Relaxed structures: NbN

One point defect at a time was put into NbN: Nb vacancy; H interstitial; B interstitial. The perfect cell has 36 atoms. Its lattice was held, and the atoms relaxed.

A neutral Nb vacancy in NbN (P-6m2), 36-atom cell, relaxed in PBEsol (Quantum ESPRESSO):
{"group": "R3m", "cell": {"a": 8.802, "c": 17.134}, "sites": [["N", "9b", 0.0956, 0.5478, 0.7756], ["N", "9b", 0.0965, 0.5482, 0.9467], ["N", "9b", 0.11, 0.555, 0.2759], ["N", "9b", 0.1102, 0.5551, 0.1108], ["N", "9b", 0.1109, 0.2218, 0.9453], ["N", "9b", 0.1111, 0.2222, 0.7789], ["Nb", "3a", 0, 0, 0.0371], ["Nb", "3a", 0, 0, 0.3525], ["Nb", "3a", 0, 0, 0.5259], ["Nb", "3a", 0, 0, 0.6944], ["Nb", "3a", 0, 0, 0.8631], ["Nb", "18c", 0.0014, 0.3335, 0.3611], ["Nb", "18c", 0.0017, 0.338, 0.8611]]}

A neutral H interstitial in NbN (P-6m2), 36-atom cell, relaxed in PBEsol (Quantum ESPRESSO):
{"group": "R3m", "cell": {"a": 8.802, "c": 17.134}, "sites": [["H", "3a", 0, 0, 0.0824], ["N", "9b", 0.2207, 0.4414, 0.6651], ["N", "9b", 0.2207, 0.4414, 0.8329], ["N", "9b", 0.2217, 0.1108, 0.8323], ["N", "9b", 0.2218, 0.1109, 0.6655], ["N", "9b", 0.2218, 0.1109, 0.3322], ["N", "9b", 0.222, 0.111, 0.4987], ["Nb", "9b", 0.1035, 0.5518, 0.7489], ["Nb", "9b", 0.1108, 0.2216, 0.7489], ["Nb", "9b", 0.1109, 0.5554, 0.9154], ["Nb", "9b", 0.111, 0.222, 0.9157], ["Nb", "9b", 0.1111, 0.5555, 0.0821], ["Nb", "9b", 0.1111, 0.2222, 0.5822]]}

A neutral B interstitial in NbN (P-6m2), 36-atom cell, relaxed in PBEsol (Quantum ESPRESSO):
{"group": "R3m", "cell": {"a": 8.802, "c": 17.134}, "sites": [["B", "3a", 0, 0, 0.0012], ["N", "9b", 0.2127, 0.1063, 0.001], ["N", "9b", 0.2195, 0.1097, 0.5018], ["N", "9b", 0.221, 0.1105, 0.1682], ["N", "9b", 0.2214, 0.1107, 0.6677], ["N", "9b", 0.222, 0.444, 0.0013], ["N", "9b", 0.2222, 0.4444, 0.5], ["Nb", "9b", 0.1036, 0.5518, 0.754], ["Nb", "9b", 0.1038, 0.5519, 0.5816], ["Nb", "9b", 0.1108, 0.5554, 0.0845], ["Nb", "9b", 0.1109, 0.5555, 0.9184], ["Nb", "9b", 0.111, 0.222, 0.7508], ["Nb", "9b", 0.1111, 0.2221, 0.5842]]}
